Computed properties of InAl2B2Sb2As3 (Imm2)

This crystal was derived from InAl2B2Sb5 (Imm2; itself made from GaAl4Sb5 by substitution) by replacing 60% of the Sb by As in an ordered pattern.

Method
We optimised the atoms and lattice with plane-wave HSE06 in VASP, keeping the symmetry. For comparison we relaxed it with r2SCAN (VASP) and the machine-learned potential PET-MAD-S 1.6.

Computing times, on virtual CPUs of a shared Intel Xeon server
Method | k-points | One run
HSE06 (VASP) | 3×3×3 | 7.7 min on 8 CPUs
r2SCAN (VASP) | 7×7×7 | 4.8 min on 2 CPUs
r2SCAN+rVV10 (VASP) | 7×7×7 | 7.1 min on 2 CPUs
PET-MAD-S 1.6 | n/a | under 1 s on 1 CPU
One run is the wall time to compute the 10-atom cell from scratch, at fixed geometry with those k-points, plus any analysis of its bands, orbitals and charges, which differs between methods. Semilocal runs correct the energies, forces and stresses of HSE06 (VASP) for a coarse k-mesh, and a single run's time leaves them out.

Spin-orbit coupling is left out of the properties listed below, though the crystal holds Sb. The HSE06 k-mesh is coarse, which can put its gap about 0.1 eV off.

Structure
data_InAl2B2Sb2As3
_symmetry_space_group_name_H-M 'Imm2'
_symmetry_Int_Tables_number 44
_cell_length_a 3.911
_cell_length_b 19.94
_cell_length_c 5.588
_cell_angle_alpha 90
_cell_angle_beta 90
_cell_angle_gamma 90
loop_
_atom_site_label
_atom_site_fract_x
_atom_site_fract_y
_atom_site_fract_z
B1 0 0.204 0.0308
Al1 0 0.3925 0.9843
In1 0 0 0.9856
As1 0 0.5 0.1843
As2 0 0.1146 0.226
Sb1 0 0.2916 0.2989

Properties
Property | Method and value
Band gap (eV) | HSE06 gives 1.42, r2SCAN gives 1.04
Formation energy (eV/atom) | HSE06 gives −0.120, r2SCAN gives −0.117, PET-MAD-S 1.6 gives −0.116
Volume per atom (Å³) | HSE06 gives 21.79, r2SCAN gives 22.00, PET-MAD-S 1.6 gives 21.91
Bulk modulus (GPa) | PET-MAD-S 1.6 gives 73

In HSE06 the gap is indirect; the valence edge is mainly As p and Sb p. SG4 typically makes a semiconductor's gap 1.2 eV too narrow. SG4 in the program VASP disagrees on the band gap, giving 0.64 eV. PBEsol in the program VASP disagrees on the formation energy, giving 0.011 eV/atom.

Stability
At 0 K, PET-MAD-S 1.6 finds no imaginary vibration in a supercell of 80 atoms. Its HSE06 energy of mixing from InAl2B2Sb5 and InAl2B2As5 in the Imm2 structure is −56 meV/atom.